Relaxed structures: CuBC4N4

A uniaxial stress strained CuBC4N4 along [001]. Positive strain is tensile. The atoms and the rest of the lattice relaxed, so that the only stress is the imposed one.

CuBC4N4 (P-43m), relaxed in BLYP (VASP):
{"group": "P-43m", "cell": {"a": 5.481}, "sites": [["B", "1b", 0.5, 0.5, 0.5], ["C", "4e", 0.3318, 0.3318, 0.3318], ["Cu", "1a", 0, 0, 0], ["N", "4e", 0.2094, 0.2094, 0.2094]]}

CuBC4N4 (P-43m), relaxed in optB88-vdW (CP2K):
{"group": "P-43m", "cell": {"a": 5.418}, "sites": [["B", "1b", 0.5, 0.5, 0.5], ["C", "4e", 0.3314, 0.3314, 0.3314], ["Cu", "1a", 0, 0, 0], ["N", "4e", 0.2077, 0.2077, 0.2077]]}

CuBC4N4 (P-43m), -1.5% uniaxial strain along [001], relaxed in r2SCAN (our DFT code):
{"group": "P-42m", "cell": {"a": 5.423, "c": 5.305}, "sites": [["B", "1b", 0.5, 0.5, 0.5], ["C", "4n", 0.3309, 0.3309, 0.329], ["Cu", "1a", 0, 0, 0], ["N", "4n", 0.2066, 0.2066, 0.2069]]}

CuBC4N4 (P-43m), -1.5% uniaxial strain along [001], relaxed in PBEsol (our DFT code):
{"group": "P-42m", "cell": {"a": 5.407, "c": 5.289}, "sites": [["B", "1b", 0.5, 0.5, 0.5], ["C", "4n", 0.3306, 0.3306, 0.3288], ["Cu", "1a", 0, 0, 0], ["N", "4n", 0.2052, 0.2052, 0.2056]]}

CuBC4N4 (P-43m), -1.5% uniaxial strain along [001], relaxed in r2SCAN+D4 (our DFT code):
{"group": "P-42m", "cell": {"a": 5.407, "c": 5.289}, "sites": [["B", "1b", 0.5, 0.5, 0.5], ["C", "4n", 0.3308, 0.3308, 0.3289], ["Cu", "1a", 0, 0, 0], ["N", "4n", 0.2062, 0.2062, 0.2066]]}

CuBC4N4 (P-43m), -1.5% uniaxial strain along [001], relaxed in HSEsol (our DFT code):
{"group": "P-42m", "cell": {"a": 5.425, "c": 5.306}, "sites": [["B", "1b", 0.5, 0.5, 0.5], ["C", "4n", 0.3315, 0.3315, 0.3296], ["Cu", "1a", 0, 0, 0], ["N", "4n", 0.2081, 0.2081, 0.2081]]}

CuBC4N4 (P-43m), -1.5% uniaxial strain along [001], relaxed in HSE06 (our DFT code):
{"group": "P-42m", "cell": {"a": 5.473, "c": 5.356}, "sites": [["B", "1b", 0.5, 0.5, 0.5], ["C", "4n", 0.3323, 0.3323, 0.3305], ["Cu", "1a", 0, 0, 0], ["N", "4n", 0.21, 0.21, 0.2098]]}

CuBC4N4 (P-43m), -1.5% uniaxial strain along [001], relaxed in optB88-vdW (CP2K):
{"group": "P-42m", "cell": {"a": 5.456, "c": 5.337}, "sites": [["B", "1b", 0.5, 0.5, 0.5], ["C", "4n", 0.332, 0.332, 0.3301], ["Cu", "1a", 0, 0, 0], ["N", "4n", 0.2076, 0.2076, 0.2078]]}

CuBC4N4 (P-43m), -3% uniaxial strain along [001], relaxed in r2SCAN (our DFT code):
{"group": "P-42m", "cell": {"a": 5.46, "c": 5.224}, "sites": [["B", "1b", 0.5, 0.5, 0.5], ["C", "4n", 0.3314, 0.3314, 0.3277], ["Cu", "1a", 0, 0, 0], ["N", "4n", 0.2065, 0.2065, 0.2071]]}

CuBC4N4 (P-43m), -3% uniaxial strain along [001], relaxed in PBEsol (our DFT code):
{"group": "P-42m", "cell": {"a": 5.444, "c": 5.209}, "sites": [["B", "1b", 0.5, 0.5, 0.5], ["C", "4n", 0.3312, 0.3312, 0.3276], ["Cu", "1a", 0, 0, 0], ["N", "4n", 0.205, 0.205, 0.2059]]}

CuBC4N4 (P-43m), -3% uniaxial strain along [001], relaxed in r2SCAN+D4 (our DFT code):
{"group": "P-42m", "cell": {"a": 5.444, "c": 5.208}, "sites": [["B", "1b", 0.5, 0.5, 0.5], ["C", "4n", 0.3313, 0.3313, 0.3276], ["Cu", "1a", 0, 0, 0], ["N", "4n", 0.2061, 0.2061, 0.2069]]}

CuBC4N4 (P-43m), -3% uniaxial strain along [001], relaxed in HSEsol (our DFT code):
{"group": "P-42m", "cell": {"a": 5.461, "c": 5.225}, "sites": [["B", "1b", 0.5, 0.5, 0.5], ["C", "4n", 0.332, 0.332, 0.3283], ["Cu", "1a", 0, 0, 0], ["N", "4n", 0.208, 0.208, 0.208]]}

CuBC4N4 (P-43m), -3% uniaxial strain along [001], relaxed in HSE06 (our DFT code):
{"group": "P-42m", "cell": {"a": 5.509, "c": 5.275}, "sites": [["B", "1b", 0.5, 0.5, 0.5], ["C", "4n", 0.3329, 0.3329, 0.3291], ["Cu", "1a", 0, 0, 0], ["N", "4n", 0.21, 0.21, 0.2096]]}

CuBC4N4 (P-43m), -3% uniaxial strain along [001], relaxed in optB88-vdW (CP2K):
{"group": "P-42m", "cell": {"a": 5.494, "c": 5.255}, "sites": [["B", "1b", 0.5, 0.5, 0.5], ["C", "4n", 0.3326, 0.3326, 0.3287], ["Cu", "1a", 0, 0, 0], ["N", "4n", 0.2075, 0.2075, 0.208]]}

CuBC4N4 (P-43m), -4.5% uniaxial strain along [001], relaxed in r2SCAN (our DFT code):
{"group": "P-42m", "cell": {"a": 5.496, "c": 5.143}, "sites": [["B", "1b", 0.5, 0.5, 0.5], ["C", "4n", 0.3319, 0.3319, 0.3264], ["Cu", "1a", 0, 0, 0], ["N", "4n", 0.2064, 0.2064, 0.2073]]}

CuBC4N4 (P-43m), -4.5% uniaxial strain along [001], relaxed in PBEsol (our DFT code):
{"group": "P-42m", "cell": {"a": 5.48, "c": 5.128}, "sites": [["B", "1b", 0.5, 0.5, 0.5], ["C", "4n", 0.3317, 0.3317, 0.3263], ["Cu", "1a", 0, 0, 0], ["N", "4n", 0.2049, 0.2049, 0.2062]]}

CuBC4N4 (P-43m), -4.5% uniaxial strain along [001], relaxed in BLYP (VASP):
{"group": "P-42m", "cell": {"a": 5.591, "c": 5.234}, "sites": [["B", "1b", 0.5, 0.5, 0.5], ["C", "4n", 0.3335, 0.3335, 0.3278], ["Cu", "1a", 0, 0, 0], ["N", "4n", 0.2093, 0.2093, 0.2094]]}

CuBC4N4 (P-43m), -4.5% uniaxial strain along [001], relaxed in r2SCAN+D4 (our DFT code):
{"group": "P-42m", "cell": {"a": 5.48, "c": 5.128}, "sites": [["B", "1b", 0.5, 0.5, 0.5], ["C", "4n", 0.3319, 0.3319, 0.3263], ["Cu", "1a", 0, 0, 0], ["N", "4n", 0.2059, 0.2059, 0.2071]]}

CuBC4N4 (P-43m), -4.5% uniaxial strain along [001], relaxed in HSEsol (our DFT code):
{"group": "P-42m", "cell": {"a": 5.497, "c": 5.145}, "sites": [["B", "1b", 0.5, 0.5, 0.5], ["C", "4n", 0.3326, 0.3326, 0.3269], ["Cu", "1a", 0, 0, 0], ["N", "4n", 0.208, 0.208, 0.208]]}

CuBC4N4 (P-43m), -4.5% uniaxial strain along [001], relaxed in HSE06 (our DFT code):
{"group": "P-42m", "cell": {"a": 5.545, "c": 5.193}, "sites": [["B", "1b", 0.5, 0.5, 0.5], ["C", "4n", 0.3334, 0.3334, 0.3277], ["Cu", "1a", 0, 0, 0], ["N", "4n", 0.21, 0.21, 0.2094]]}

CuBC4N4 (P-43m), -4.5% uniaxial strain along [001], relaxed in optB88-vdW (CP2K):
{"group": "P-42m", "cell": {"a": 5.531, "c": 5.174}, "sites": [["B", "1b", 0.5, 0.5, 0.5], ["C", "4n", 0.3331, 0.3331, 0.3275], ["Cu", "1a", 0, 0, 0], ["N", "4n", 0.2071, 0.2071, 0.209]]}

CuBC4N4 (P-43m), -4.5% uniaxial strain along [001], other dimensions held, relaxed in r2SCAN (our DFT code):
{"group": "P-42m", "cell": {"a": 5.385, "c": 5.143}, "sites": [["B", "1b", 0.5, 0.5, 0.5], ["C", "4n", 0.3311, 0.3311, 0.3273], ["Cu", "1a", 0, 0, 0], ["N", "4n", 0.2044, 0.2044, 0.2062]]}

CuBC4N4 (P-43m), -4.5% uniaxial strain along [001], other dimensions held, relaxed in PBEsol (our DFT code):
{"group": "P-42m", "cell": {"a": 5.37, "c": 5.128}, "sites": [["B", "1b", 0.5, 0.5, 0.5], ["C", "4n", 0.3311, 0.3311, 0.3272], ["Cu", "1a", 0, 0, 0], ["N", "4n", 0.2033, 0.2033, 0.2047]]}

CuBC4N4 (P-43m), -4.5% uniaxial strain along [001], other dimensions held, relaxed in r2SCAN+D4 (our DFT code):
{"group": "P-42m", "cell": {"a": 5.369, "c": 5.128}, "sites": [["B", "1b", 0.5, 0.5, 0.5], ["C", "4n", 0.3312, 0.3312, 0.3272], ["Cu", "1a", 0, 0, 0], ["N", "4n", 0.2042, 0.2042, 0.2058]]}

CuBC4N4 (P-43m), -4.5% uniaxial strain along [001], other dimensions held, relaxed in HSEsol (our DFT code):
{"group": "P-42m", "cell": {"a": 5.387, "c": 5.145}, "sites": [["B", "1b", 0.5, 0.5, 0.5], ["C", "4n", 0.3316, 0.3316, 0.3278], ["Cu", "1a", 0, 0, 0], ["N", "4n", 0.2057, 0.2057, 0.2074]]}

CuBC4N4 (P-43m), -4.5% uniaxial strain along [001], other dimensions held, relaxed in HSE06 (our DFT code):
{"group": "P-42m", "cell": {"a": 5.438, "c": 5.193}, "sites": [["B", "1b", 0.5, 0.5, 0.5], ["C", "4n", 0.3324, 0.3324, 0.3284], ["Cu", "1a", 0, 0, 0], ["N", "4n", 0.2078, 0.2078, 0.2082]]}

CuBC4N4 (P-43m), -4.5% uniaxial strain along [001], other dimensions held, relaxed in optB88-vdW (CP2K):
{"group": "P-42m", "cell": {"a": 5.418, "c": 5.174}, "sites": [["B", "1b", 0.5, 0.5, 0.5], ["C", "4n", 0.3325, 0.3325, 0.3282], ["Cu", "1a", 0, 0, 0], ["N", "4n", 0.2056, 0.2056, 0.2071]]}
